Relaxed structures: Zr2Rh2In

Films of Zr2Rh2In with (100) faces were cut to different thicknesses. Each has the bulk's composition, and bare surfaces. Indices refer to the conventional cell of the ordered crystal (P4/mbm). The in-plane lattice was held at the bulk's, and all atoms relaxed.

Zr2Rh2In (P4/mbm), relaxed in r2SCAN+D3(BJ)-ATM+SOC:
{"group": "P4/mbm", "cell": {"a": 7.493, "c": 3.3}, "sites": [["In", "2b", 0, 0, 0.5], ["Rh", "4h", 0.1321, 0.3679, 0.5], ["Zr", "4g", 0.167, 0.667, 0]]}

The (100) surface of Zr2Rh2In (P4/mbm), 3.7 Å film, relaxed in r2SCAN:
5
Lattice="7.513 0 0 0 3.3098 0 0 0 15.5031" pbc="T T F"
Zr 6.399 0 6.677
Rh 1.144 1.655 6.916
In 3.757 1.655 7.752
Rh 6.369 1.655 8.587
Zr 1.114 0 8.826

The (100) surface of Zr2Rh2In (P4/mbm), 3.7 Å film, relaxed in PBEsol:
5
Lattice="7.4549 0 0 0 3.286 0 0 0 15.5031" pbc="T T F"
Zr 6.351 0 6.675
Rh 1.131 1.643 6.92
In 3.727 1.643 7.752
Rh 6.323 1.643 8.583
Zr 1.104 0 8.828

The (100) surface of Zr2Rh2In (P4/mbm), 3.7 Å film, relaxed in r2SCAN+D3(BJ)-ATM+SOC:
5
Lattice="7.4933 0 0 0 3.2994 0 0 0 15.5031" pbc="T T F"
Zr 6.359 0 6.697
Rh 1.123 1.65 6.883
In 3.747 1.65 7.752
Rh 6.37 1.65 8.62
Zr 1.135 0 8.806

The (100) surface of Zr2Rh2In (P4/mbm), 7.5 Å film, relaxed in r2SCAN:
10
Lattice="7.513 0 0 0 3.3098 0 0 0 19.231" pbc="T T F"
Zr 6.36 0 6.704
Rh 0.902 1.655 6.737
In 3.748 1.655 7.687
Rh 6.508 1.655 8.758
Zr 1.264 0 8.941
Zr 5.021 0 10.29
Rh 2.752 1.655 10.473
In 7.504 1.655 11.544
Zr 2.603 0 12.527
Rh 4.659 1.655 12.494

The (100) surface of Zr2Rh2In (P4/mbm), 7.5 Å film, relaxed in PBEsol:
10
Lattice="7.4549 0 0 0 3.286 0 0 0 19.231" pbc="T T F"
Zr 6.319 0 6.71
Rh 0.91 1.643 6.769
In 3.711 1.643 7.709
Rh 6.454 1.643 8.751
Zr 1.244 0 8.955
Zr 4.971 0 10.275
Rh 2.726 1.643 10.48
In 7.438 1.643 11.522
Zr 2.591 0 12.521
Rh 4.638 1.643 12.462

The (100) surface of Zr2Rh2In (P4/mbm), 7.5 Å film, relaxed in r2SCAN+D3(BJ)-ATM+SOC:
10
Lattice="7.4933 0 0 0 3.2994 0 0 0 19.231" pbc="T T F"
Zr 6.339 0 6.703
Rh 0.906 1.65 6.739
In 3.738 1.65 7.688
Rh 6.491 1.65 8.76
Zr 1.259 0 8.943
Zr 5.005 0 10.288
Rh 2.745 1.65 10.471
In 7.485 1.65 11.543
Zr 2.592 0 12.528
Rh 4.653 1.65 12.492

The (100) surface of Zr2Rh2In (P4/mbm), 11.2 Å film, relaxed in r2SCAN:
15
Lattice="7.513 0 0 0 3.3098 0 0 0 22.9589" pbc="T T F"
Zr 6.488 0 6.659
Rh 1.019 1.655 6.742
In 3.808 1.655 7.646
Rh 6.542 1.655 8.695
Zr 1.294 0 8.995
Zr 5.03 0 10.272
Rh 2.811 1.655 10.436
In 0 1.655 11.479
Rh 4.702 1.655 12.522
Zr 2.483 0 12.687
Zr 6.219 0 13.964
Rh 0.971 1.655 14.264
In 3.705 1.655 15.313
Rh 6.494 1.655 16.217
Zr 1.025 0 16.3

The (100) surface of Zr2Rh2In (P4/mbm), 11.2 Å film, relaxed in PBEsol:
15
Lattice="7.4549 0 0 0 3.286 0 0 0 22.9589" pbc="T T F"
Zr 6.446 0 6.677
Rh 1.026 1.643 6.787
In 3.776 1.643 7.69
Rh 6.49 1.643 8.704
Zr 1.277 0 9.019
Zr 4.994 0 10.279
Rh 2.789 1.643 10.453
In 0 1.643 11.479
Rh 4.666 1.643 12.506
Zr 2.461 0 12.68
Zr 6.178 0 13.94
Rh 0.965 1.643 14.255
In 3.679 1.643 15.268
Rh 6.429 1.643 16.172
Zr 1.009 0 16.282

The (100) surface of Zr2Rh2In (P4/mbm), 11.2 Å film, relaxed in r2SCAN+D3(BJ)-ATM+SOC:
15
Lattice="7.4933 0 0 0 3.2994 0 0 0 22.9589" pbc="T T F"
Zr 6.463 0 6.663
Rh 1.02 1.65 6.751
In 3.797 1.65 7.656
Rh 6.524 1.65 8.702
Zr 1.287 0 9.002
Zr 5.019 0 10.275
Rh 2.803 1.65 10.439
In 0 1.65 11.479
Rh 4.69 1.65 12.52
Zr 2.474 0 12.683
Zr 6.206 0 13.957
Rh 0.969 1.65 14.257
In 3.696 1.65 15.303
Rh 6.474 1.65 16.208
Zr 1.031 0 16.296
